Relaxed structures: Fe7Ru

One point defect at a time was put into Fe7Ru: Fe vacancy (site 1 of 3); Ru-on-Fe antisite (site 2 of 3); Fe vacancy (site 3 of 3). The perfect cell has 24 atoms. Its lattice was held, and the atoms relaxed.

A neutral Fe vacancy (site 3 of 3) in Fe7Ru (P-6m2), 24-atom cell, spin-polarized, relaxed in r2SCAN (doubtful):
{"group": "R32", "cell": {"a": 8.586, "c": 11.701}, "sites": [["Fe", "6c", 0, 0, 0.3212], ["Fe", "9d", 0, 0.4696, 0], ["Fe", "9e", 0, 0.1614, 0.5], ["Fe", "18f", 0.003, 0.1685, 0.149], ["Fe", "18f", 0.0035, 0.509, 0.3382], ["Ru", "9e", 0, 0.6719, 0.5]]}

A neutral Fe vacancy (site 3 of 3) in Fe7Ru (P-6m2), 24-atom cell, spin-polarized, relaxed in PBEsol (doubtful):
{"group": "R32", "cell": {"a": 8.564, "c": 11.686}, "sites": [["Fe", "6c", 0, 0, 0.3333], ["Fe", "9d", 0, 0.4925, 0], ["Fe", "9e", 0, 0.167, 0.5], ["Fe", "18f", 0.0003, 0.1639, 0.1662], ["Fe", "18f", 0.0005, 0.494, 0.6663], ["Ru", "9e", 0, 0.6667, 0.5]]}
